Computed properties of Ta2Fe3Ni4 (C2/m)

Ta2Fe3Ni4 was modelled from V2Fe3Ni4 (C2/m) by replacing V by Ta.

Method
VASP relaxed the cell in PBEsol, with PBE PAW potentials (Fe, Ni, Ta_pv), a 500 eV cutoff, Gaussian smearing of 0.1 eV. That geometry also served for r2SCAN (VASP) and mBEEF (VASP). A copy was also relaxed with the machine-learned potential SevenNet-l3i5.

Computing times, on virtual CPUs of a shared Intel Xeon server
Method | k-points | One run
PBEsol (VASP) | 10×10×4 | not given
r2SCAN (VASP) | 10×10×4 | not given
mBEEF (VASP) | 10×10×4 | not given
SevenNet-l3i5 | n/a | under 1 s on 1 CPU
PBEsol+DMFT (w2dynamics) | 10×10×10 | 18 min on 16 CPUs
One run is the wall time to compute the 9-atom cell from scratch, at fixed geometry with those k-points, plus any analysis of its bands, orbitals and charges, which differs between methods. DMFT's k-points and times are for primitive cells, which can have fewer atoms, and one run covers its bands and all the iterations of its loop.

mBEEF is a meta-GGA that was fitted to molecules, solids and adsorption together. The density of states is a broadened average over interpolated bands, and can be 20% or more from the value at the Fermi level itself. The spins were started parallel, and another order may lie lower.

Properties
Formation energy (eV/atom): PBEsol gives −0.158, SevenNet-l3i5 gives −0.223
Spin moment per atom (μB): PBEsol gives 0.68, r2SCAN gives 0.88, mBEEF gives 0.88
Volume per atom (Å³): PBEsol gives 11.96, SevenNet-l3i5 gives 12.45
Bulk modulus (GPa): SevenNet-l3i5 gives 161
Density of states at E_F (states/eV per atom): PBEsol gives 1.00, r2SCAN gives 0.69, mBEEF gives 0.69

It has no band gap in PBEsol, and the states at the Fermi level are mainly Fe d and Ni d. Dynamical mean-field theory (PBEsol+DMFT in w2dynamics; U = 6.6 eV and J = 0.82 eV on Fe d; U = 8.5 eV and J = 0.93 eV on Ni d) describes the paramagnet at 600 K. Such results depend on U and J. The paramagnet is a metal whose quasiparticles are damped, so its mass enhancement is rough. It has a mass enhancement of 2.2 and unscreened d moments of up to 1.2 μB.

Stability
At 0 K, SevenNet-l3i5 finds no imaginary vibration in a supercell of 72 atoms.

Structure
The crystal is monoclinic, C2/m (No. 12), with a = 8.254 Å, b = 3.575 Å, c = 7.751 Å, β = 109.7°. Its sites are Ta 4i (0.666, 0, 0.220); Fe 2a (0, 0, 0), 4i (0.343, 0, 0.449); Ni 4i (0.001, 0, 0.663), 4i (0.333, 0, 0.110).